Relaxed structures: SrSnO3

In SrSnO3 at 2.5 GPa, every Sn atom was replaced by Nb or Hf. Each began in the structure of SrSnO3, and the atoms and the lattice relaxed at 2.5 GPa within its symmetry.

SrNbO3 (I4/mcm), at 2.5 GPa, relaxed in r2SCAN (VASP):
{"group": "I4/mcm", "cell": {"a": 5.663, "c": 8.07}, "sites": [["Nb", "4c", 0, 0, 0], ["O", "4a", 0, 0, 0.25], ["O", "8h", 0.2204, 0.2796, 0.5], ["Sr", "4b", 0, 0.5, 0.25]]}

SrNbO3 (I4/mcm), at 2.5 GPa, relaxed in PBEsol (VASP):
{"group": "I4/mcm", "cell": {"a": 5.631, "c": 8.033}, "sites": [["Nb", "4c", 0, 0, 0], ["O", "4a", 0, 0, 0.25], ["O", "8h", 0.2184, 0.2816, 0.5], ["Sr", "4b", 0, 0.5, 0.25]]}

SrHfO3 (I4/mcm), at 2.5 GPa, relaxed in r2SCAN (VASP):
{"group": "I4/mcm", "cell": {"a": 5.701, "c": 8.24}, "sites": [["Hf", "4c", 0, 0, 0], ["O", "4a", 0, 0, 0.25], ["O", "8h", 0.1969, 0.3031, 0.5], ["Sr", "4b", 0, 0.5, 0.25]]}

SrHfO3 (I4/mcm), at 2.5 GPa, relaxed in PBEsol (VASP):
{"group": "I4/mcm", "cell": {"a": 5.675, "c": 8.223}, "sites": [["Hf", "4c", 0, 0, 0], ["O", "4a", 0, 0, 0.25], ["O", "8h", 0.1933, 0.3067, 0.5], ["Sr", "4b", 0, 0.5, 0.25]]}
